Computed properties of Sn2InSbTe5 (P21)

The starting structure is a calculated one from the Alexandria database (agm005155472).

We optimised the atoms and lattice with plane-wave r2SCAN+rVV10 in our DFT code, keeping the symmetry. We then ran the hybrid HSE06 (our DFT code) and the hybrid HISS+SOC (our DFT code) on the result. For comparison we relaxed it with rVV10 (our DFT code).

Computing times, on virtual CPUs of a shared AMD EPYC server
Method | k-points | One run
r2SCAN+rVV10 (our DFT code) | 5×2×2 | 70 s on 4 CPUs
r2SCAN+rVV10 (VASP) | 5×2×2 | not given
rVV10 (our DFT code) | 5×2×2 | 95 s on 2 CPUs
r2SCAN (our DFT code) | 5×2×2 | 79 s on 2 CPUs
HISS+SOC (our DFT code) | 3×1×1 | 2.2 min on 6 CPUs
HSE06 (our DFT code) | 4×2×2 | 2.2 min on 4 CPUs
One run is the wall time to compute the 18-atom cell from scratch, at fixed geometry with those k-points, plus any analysis of its bands, orbitals and charges, which differs between methods. Semilocal runs correct the energies, forces and stresses of HSE06 (our DFT code) for a coarse k-mesh, and a single run's time leaves them out.

HISS is a doubly range-separated hybrid on PBE, with exact exchange only at middle range. The HSE06 k-mesh is coarse, which can put its gap about 0.05 eV off. A review of the runs doubts the harmonic-mean hole mass and band gap from r2SCAN+rVV10 (our DFT code), r2SCAN (our DFT code), HISS+SOC (our DFT code) and HSE06 (our DFT code), as the k-points may have missed a band edge, or a crossing of bands.

The crystal is monoclinic, P21 (No. 4), with a = 4.324 Å, b = 14.167 Å, c = 9.972 Å, β = 101.7°. Its sites are In 2a (0.058, 0.5028, 0.110); Sn 2a (0.345, 0.2600, 0.716), 2a (0.608, 0.1168, 0.239); Sb 2a (0.694, 0.4039, 0.404); Te 2a (0.018, 0.1682, 0.036), 2a (0.163, 0.9067, 0.294), 2a (0.194, 0.5535, 0.392), 2a (0.202, 0.2460, 0.409), 2a (0.541, 0.3817, 0.072). In has 4 Te at 2.74 to 2.84 Å; Sb has 6 Te at 2.95 to 3.25 Å.

Band gap (eV): r2SCAN+rVV10 gives 0.91, HSE06 gives 1.16, rVV10 gives 0.71, HISS+SOC gives 1.13
Formation energy (eV/atom): r2SCAN+rVV10 gives −0.245, rVV10 gives −0.211
Volume per atom (Å³): r2SCAN+rVV10 gives 33.23, rVV10 gives 34.52
Harmonic-mean electron mass (m_e): r2SCAN+rVV10 gives 0.348, HSE06 gives 0.356
Harmonic-mean hole mass (m_e): r2SCAN+rVV10 gives 0.42, rVV10 gives 0.35

In r2SCAN+rVV10 the gap is indirect; the valence edge is mainly Te p. With 7×3×3 k-points in place of 5×2×2, r2SCAN+rVV10 gives a harmonic-mean hole mass of 0.35 m_e.